Relaxed structures: TiCuAl2

In TiCuAl2, one Ti atom in 9 was replaced by Hf, Ta or W. All runs used one cell of 36 atoms, in which the atoms and the lattice relaxed.

TiCuAl2 (Cm), relaxed in r2SCAN:
{"group": "Cm", "cell": {"a": 4.835, "b": 2.792, "c": 9.03, "beta": 100.25}, "sites": [["Al", "2a", 0.0054, 0.5, 0.516], ["Al", "2a", 0.2501, 0.5, 0.2506], ["Cu", "2a", 0.2472, 0, 0.7418], ["Ti", "2a", 0.4972, 0.5, 0.9915]]}

TiCuAl2 (Cm), relaxed in PBEsol:
{"group": "Cm", "cell": {"a": 4.818, "b": 2.782, "c": 9.004, "beta": 100.25}, "sites": [["Al", "2a", 0.2503, 0, 0.7503], ["Al", "2a", 0.4942, 0, 0.4831], ["Cu", "2a", 0.2524, 0.5, 0.2573], ["Ti", "2a", 0.0031, 0, 0.0093]]}

TiCuAl2 (started in Cm), relaxed in HSE06:
{"group": "R3m", "cell": {"a": 2.808, "c": 26.841}, "sites": [["Al", "3a", 0, 0, 0.5051], ["Al", "3a", 0, 0, 0.7493], ["Cu", "3a", 0, 0, 0.2476], ["Ti", "3a", 0, 0, 0.9978]]}

TiCuAl2 (Cm), relaxed in HSEsol:
{"group": "Cm", "cell": {"a": 4.821, "b": 2.783, "c": 9.023, "beta": 100.24}, "sites": [["Al", "2a", 0.0055, 0.5, 0.5166], ["Al", "2a", 0.2493, 0.5, 0.2479], ["Cu", "2a", 0.2476, 0, 0.743], ["Ti", "2a", 0.4975, 0.5, 0.9924]]}

Hf substituting for Ti in TiCuAl2 (Cm), 1 in 9, relaxed in r2SCAN:
36
Lattice="-4.203 -7.2836 0.0013 -4.2063 7.2855 0 2.8042 1.619 -8.9057" pbc="T T T"
Ti -2.817 -3.208 -8.834
Ti -4.187 -0.836 -8.834
Ti -1.398 -0.807 -8.845
Hf -5.606 1.621 -8.774
Ti -2.769 1.618 -8.834
Ti -0.032 1.618 -8.838
Ti -1.4 4.049 -8.82
Ti -4.189 4.079 -8.834
Ti -2.821 6.449 -8.838
Cu -4.206 -2.429 -6.594
Cu -1.4 -2.435 -6.618
Cu -2.809 0.005 -6.618
Cu 0.008 0.005 -6.621
Cu -1.401 2.435 -6.594
Cu -4.125 2.476 -6.57
Cu 1.324 2.475 -6.574
Cu -2.798 4.854 -6.594
Cu -1.401 7.195 -6.574
Al -1.398 -4.048 -4.603
Al -2.798 -1.615 -4.612
Al -0.001 -1.617 -4.612
Al -4.204 0.813 -4.603
Al -1.401 0.807 -4.612
Al 1.405 0.811 -4.611
Al -2.795 3.243 -4.563
Al -0.008 3.244 -4.574
Al -1.401 5.656 -4.574
Al -1.417 -0.818 -2.263
Al -0.001 1.634 -2.256
Al -2.791 6.467 -2.256
Al -2.803 -3.237 -2.249
Al -4.205 -0.809 -2.249
Al -5.609 1.619 -2.226
Al -2.805 1.618 -2.227
Al -4.207 4.047 -2.227
Al -1.401 4.048 -2.234

Hf substituting for Ti in TiCuAl2 (Cm), 1 in 9, relaxed in PBEsol:
36
Lattice="-4.1887 -7.2576 0.001 -4.1909 7.2588 0 2.7941 1.6132 -8.8774" pbc="T T T"
Ti -2.807 -3.197 -8.798
Ti -4.172 -0.833 -8.798
Ti -1.393 -0.804 -8.809
Ti -2.759 1.613 -8.798
Ti -0.031 1.612 -8.802
Ti -1.395 4.034 -8.785
Ti -4.174 4.063 -8.798
Ti -2.811 6.426 -8.802
Hf -5.586 1.614 -8.744
Cu -4.192 -2.421 -6.581
Cu -1.396 -2.427 -6.603
Cu -2.799 0.005 -6.603
Cu 0.007 0.004 -6.606
Cu -1.397 2.427 -6.581
Cu -4.108 2.468 -6.559
Cu 1.316 2.467 -6.562
Cu -2.788 4.836 -6.581
Cu -1.396 7.165 -6.562
Al -1.394 -4.034 -4.598
Al -2.789 -1.61 -4.605
Al -0.002 -1.611 -4.605
Al -4.191 0.81 -4.598
Al -1.397 0.804 -4.605
Al 1.4 0.808 -4.607
Al -2.785 3.231 -4.555
Al -0.009 3.232 -4.565
Al -1.396 5.635 -4.565
Al -5.584 -3.224 -2.216
Al -2.793 -3.225 -2.233
Al -4.189 -0.807 -2.233
Al -1.412 -0.815 -2.249
Al -5.589 1.613 -2.211
Al -2.795 1.612 -2.211
Al 0 1.629 -2.244
Al -4.192 4.033 -2.211
Al -2.78 6.444 -2.244

Hf substituting for Ti in TiCuAl2 (Cm), 1 in 9, relaxed in HSE06:
36
Lattice="-4.2284 -7.3271 0.0011 -4.2313 7.3288 0 2.8207 1.6285 -8.9687" pbc="T T T"
Ti -2.84 -3.223 -8.918
Ti -4.211 -0.848 -8.918
Ti -1.405 -0.811 -8.927
Ti -2.779 1.626 -8.916
Ti -0.039 1.63 -8.922
Ti -4.212 4.109 -8.916
Ti -1.406 4.074 -8.9
Ti -2.839 6.48 -8.922
Hf -5.639 1.63 -8.838
Cu -1.41 -2.45 -6.677
Cu -2.827 0.004 -6.677
Cu 0.007 0.004 -6.68
Cu -4.23 -2.442 -6.647
Cu -1.41 2.447 -6.649
Cu -4.147 2.491 -6.62
Cu 1.329 2.493 -6.626
Cu -2.817 4.884 -6.649
Cu -1.408 7.233 -6.626
Al -1.407 -4.071 -4.63
Al -2.814 -1.625 -4.642
Al -0.003 -1.625 -4.641
Al -4.229 0.817 -4.63
Al -1.409 0.81 -4.641
Al 1.412 0.815 -4.64
Al -2.813 3.262 -4.587
Al -0.008 3.262 -4.598
Al -1.41 5.69 -4.598
Al -1.428 -0.825 -2.258
Al -4.228 -5.678 -2.249
Al -5.637 -3.255 -2.231
Al -2.822 -3.256 -2.247
Al -7.031 -0.823 -2.249
Al -4.231 -0.816 -2.247
Al -5.639 1.63 -2.216
Al -2.823 1.63 -2.221
Al -4.231 4.069 -2.221

Ta substituting for Ti in TiCuAl2 (Cm), 1 in 9, relaxed in r2SCAN:
36
Lattice="-4.1916 -7.2672 0.0004 -4.1978 7.2708 0 2.7962 1.6144 -8.8769" pbc="T T T"
Ti -2.793 -3.242 -8.8
Ti -4.204 -0.798 -8.8
Ti -1.398 -0.807 -8.807
Ta -5.594 1.618 -8.812
Ti -2.809 1.621 -8.799
Ti 0.01 1.62 -8.803
Ti -4.198 4.028 -8.799
Ti -1.401 4.039 -8.804
Ti -2.79 6.47 -8.803
Cu -2.793 -4.843 -6.567
Cu -4.186 -2.417 -6.592
Cu -1.397 -2.412 -6.579
Cu -5.591 0.003 -6.567
Cu -2.787 -0.004 -6.579
Cu -0.007 -0.004 -6.584
Cu -4.195 2.425 -6.568
Cu -1.397 2.418 -6.589
Cu -2.802 4.852 -6.589
Al -1.396 -4.033 -4.57
Al -2.797 -1.615 -4.578
Al 0.002 -1.614 -4.58
Al -4.191 0.808 -4.57
Al -1.397 0.809 -4.58
Al 1.396 0.806 -4.575
Al -2.794 3.234 -4.58
Al -0.002 3.235 -4.582
Al -1.397 5.651 -4.582
Al -2.796 -3.231 -2.223
Al -4.196 -0.806 -2.223
Al -1.4 -0.808 -2.239
Al -5.593 1.618 -2.231
Al -2.801 1.617 -2.232
Al -0.002 1.616 -2.24
Al -4.197 4.037 -2.232
Al -1.402 4.038 -2.223
Al -2.8 6.461 -2.24

Ta substituting for Ti in TiCuAl2 (Cm), 1 in 9, relaxed in PBEsol:
36
Lattice="-4.1761 -7.2432 0.0002 -4.1848 7.2482 0 2.7862 1.6086 -8.8486" pbc="T T T"
Ti -2.783 -3.23 -8.765
Ti -4.189 -0.795 -8.765
Ti -1.394 -0.805 -8.771
Ta -5.575 1.613 -8.777
Ti -2.799 1.615 -8.764
Ti 0.009 1.613 -8.767
Ti -4.185 4.016 -8.764
Ti -1.396 4.026 -8.768
Ti -2.783 6.449 -8.767
Cu -2.784 -4.826 -6.555
Cu -4.17 -2.408 -6.579
Cu -1.392 -2.404 -6.566
Cu -5.572 0.002 -6.555
Cu -2.777 -0.003 -6.566
Cu -0.007 -0.004 -6.569
Cu -4.18 2.419 -6.555
Cu -1.393 2.41 -6.576
Cu -2.794 4.837 -6.576
Al -1.39 -4.02 -4.564
Al -2.787 -1.609 -4.571
Al 0.002 -1.609 -4.573
Al -4.177 0.806 -4.564
Al -1.392 0.806 -4.573
Al 1.391 0.803 -4.568
Al -2.784 3.225 -4.573
Al -0.003 3.225 -4.576
Al -1.393 5.633 -4.576
Al -2.787 -3.22 -2.208
Al -4.182 -0.803 -2.208
Al -1.397 -0.806 -2.226
Al -5.575 1.614 -2.214
Al -2.792 1.612 -2.216
Al -0.003 1.612 -2.227
Al -4.184 4.024 -2.216
Al -1.399 4.025 -2.207
Al -2.79 6.44 -2.227

Ta substituting for Ti in TiCuAl2 (Cm), 1 in 9, relaxed in HSE06:
36
Lattice="-4.2182 -7.3075 0.0007 -4.2194 7.3082 0 2.8131 1.6241 -8.9355" pbc="T T T"
Ti -2.81 -3.263 -8.875
Ti -4.231 -0.802 -8.875
Ti -1.406 -0.812 -8.885
Ta -5.625 1.625 -8.88
Ti -2.825 1.633 -8.875
Ti 0.012 1.632 -8.877
Ti -4.217 4.045 -8.875
Ti -1.408 4.059 -8.883
Ti -2.8 6.503 -8.877
Cu -2.814 -4.87 -6.616
Cu -4.212 -2.432 -6.646
Cu -1.406 -2.424 -6.632
Cu -5.624 -0.001 -6.616
Cu -2.802 -0.005 -6.632
Cu -0.007 -0.004 -6.635
Cu -4.218 2.437 -6.616
Cu -1.405 2.431 -6.641
Cu -2.817 4.876 -6.641
Al -1.407 -4.056 -4.594
Al -2.815 -1.625 -4.604
Al 0.001 -1.623 -4.604
Al -4.216 0.81 -4.594
Al -1.405 0.812 -4.604
Al 1.404 0.81 -4.597
Al -2.81 3.25 -4.604
Al -0.001 3.253 -4.607
Al -1.403 5.681 -4.607
Al -5.626 -3.248 -2.215
Al -2.813 -3.249 -2.216
Al -4.22 -0.812 -2.216
Al -1.406 -0.812 -2.233
Al -5.623 1.626 -2.231
Al -2.815 1.626 -2.231
Al -0.001 1.624 -2.235
Al -4.218 4.057 -2.231
Al -2.813 6.495 -2.235

W substituting for Ti in TiCuAl2 (Cm), 1 in 9, relaxed in r2SCAN:
36
Lattice="-4.1886 -7.2605 -0.0002 -4.1935 7.2633 0 2.7933 1.6127 -8.8433" pbc="T T T"
Ti -2.778 -3.264 -8.766
Ti -4.216 -0.774 -8.766
Ti -1.398 -0.807 -8.765
W -5.59 1.615 -8.813
Ti -2.836 1.622 -8.765
Ti 0.037 1.619 -8.767
Ti -4.207 3.997 -8.765
Ti -1.398 4.035 -8.776
Ti -2.773 6.486 -8.767
Cu -2.755 -4.861 -6.56
Cu -4.174 -2.41 -6.579
Cu -5.587 0.044 -6.56
Cu -4.229 2.401 -6.56
Cu -1.396 2.406 -6.575
Cu -2.808 4.851 -6.575
Cu -1.396 -2.397 -6.542
Cu -2.773 -0.01 -6.542
Cu -0.019 -0.011 -6.545
Al -2.794 3.229 -4.579
Al 0 3.233 -4.579
Al -1.394 5.647 -4.579
Al -1.396 -4.026 -4.547
Al -2.799 -1.616 -4.547
Al 0.003 -1.613 -4.547
Al -4.185 0.804 -4.547
Al -1.395 0.809 -4.547
Al 1.391 0.803 -4.547
Al -2.794 -3.229 -2.204
Al -4.193 -0.805 -2.204
Al -1.392 -0.804 -2.217
Al -5.582 1.62 -2.231
Al -2.802 1.619 -2.232
Al -0.002 1.607 -2.221
Al -4.192 4.027 -2.232
Al -1.402 4.033 -2.209
Al -2.803 6.458 -2.221

W substituting for Ti in TiCuAl2 (Cm), 1 in 9, relaxed in PBEsol:
36
Lattice="-4.1742 -7.2385 -0.0006 -4.1816 7.2428 0 2.7839 1.6073 -8.8145" pbc="T T T"
W -5.573 1.611 -8.777
Ti -2.769 -3.253 -8.731
Ti -4.201 -0.772 -8.731
Ti -1.394 -0.805 -8.729
Ti -2.827 1.615 -8.73
Ti 0.036 1.612 -8.731
Ti -4.196 3.987 -8.73
Ti -1.394 4.024 -8.739
Ti -2.767 6.468 -8.731
Cu -4.16 -2.402 -6.566
Cu -1.393 2.397 -6.561
Cu -2.802 4.837 -6.561
Cu -2.746 -4.845 -6.547
Cu -1.391 -2.39 -6.53
Cu -5.569 0.045 -6.547
Cu -2.766 -0.009 -6.53
Cu -0.019 -0.011 -6.532
Cu -4.215 2.395 -6.546
Al -2.786 3.22 -4.572
Al -0.001 3.223 -4.574
Al -1.391 5.63 -4.574
Al -1.391 -4.014 -4.54
Al -2.79 -1.611 -4.54
Al 0.003 -1.609 -4.54
Al -4.172 0.802 -4.54
Al -1.392 0.807 -4.54
Al 1.386 0.8 -4.54
Al -2.785 -3.219 -2.188
Al -4.18 -0.802 -2.188
Al -1.389 -0.802 -2.202
Al -5.565 1.615 -2.213
Al -2.794 1.615 -2.215
Al -0.002 1.603 -2.207
Al -4.18 4.016 -2.215
Al -1.398 4.021 -2.193
Al -2.794 6.439 -2.207

W substituting for Ti in TiCuAl2 (Cm), 1 in 9, relaxed in HSE06:
36
Lattice="-4.2169 -7.3003 -0.0004 -4.2138 7.2985 0 2.8102 1.6225 -8.8959" pbc="T T T"
W -5.622 1.62 -8.88
Ti -1.406 4.054 -8.85
Ti -2.793 -3.289 -8.836
Ti -4.245 -0.775 -8.836
Ti -1.406 -0.812 -8.837
Ti -2.856 1.634 -8.836
Ti 0.043 1.632 -8.836
Ti -4.227 4.008 -8.836
Ti -2.78 6.52 -8.836
Cu -2.777 -4.887 -6.606
Cu -4.203 -2.427 -6.63
Cu -1.405 -2.409 -6.587
Cu -5.621 0.039 -6.606
Cu -2.789 -0.013 -6.587
Cu -0.021 -0.012 -6.588
Cu -4.253 2.41 -6.606
Cu -1.405 2.419 -6.622
Cu -2.822 4.872 -6.622
Al -1.409 -4.049 -4.566
Al -2.82 -1.628 -4.566
Al 0.001 -1.622 -4.563
Al -4.211 0.804 -4.566
Al -1.404 0.812 -4.563
Al 1.398 0.807 -4.564
Al -2.81 3.243 -4.601
Al 0 3.25 -4.603
Al -1.399 5.673 -4.603
Al -4.216 -5.683 -2.216
Al -5.622 -3.246 -2.199
Al -2.81 -3.246 -2.195
Al -7.03 -0.81 -2.216
Al -4.216 -0.811 -2.195
Al -1.399 -0.808 -2.21
Al -5.611 1.626 -2.235
Al -2.815 1.628 -2.233
Al -4.212 4.046 -2.233

W substituting for Ti in TiCuAl2 (Cm), 1 in 9, relaxed in HSEsol:
36
Lattice="-4.1783 -7.2397 0.0002 -4.1806 7.241 0 2.7862 1.6086 -8.828" pbc="T T T"
Ti -2.771 -3.26 -8.759
Ti -4.209 -0.769 -8.759
Ti -1.394 -0.805 -8.759
W -5.575 1.609 -8.801
Ti -2.831 1.621 -8.759
Ti 0.039 1.617 -8.759
Ti -4.192 3.979 -8.759
Ti -1.395 4.022 -8.772
Ti -2.76 6.466 -8.759
Cu -2.75 -4.845 -6.556
Cu -4.164 -2.404 -6.58
Cu -5.572 0.041 -6.556
Cu -4.214 2.394 -6.556
Cu -1.393 2.399 -6.573
Cu -2.799 4.835 -6.573
Cu -1.391 -2.389 -6.539
Cu -2.764 -0.01 -6.539
Cu -0.019 -0.011 -6.541
Al -2.785 3.22 -4.575
Al 0.001 3.225 -4.578
Al -1.387 5.629 -4.578
Al -1.394 -4.015 -4.54
Al -2.793 -1.612 -4.541
Al 0.003 -1.607 -4.539
Al -4.174 0.801 -4.54
Al -1.39 0.806 -4.539
Al 1.388 0.801 -4.539
Al -5.574 -3.218 -2.18
Al -2.787 -3.219 -2.176
Al -4.182 -0.804 -2.176
Al -1.389 -0.802 -2.192
Al -5.566 1.614 -2.214
Al -2.793 1.614 -2.213
Al -0.001 1.604 -2.197
Al -4.179 4.015 -2.213
Al -2.792 6.438 -2.197
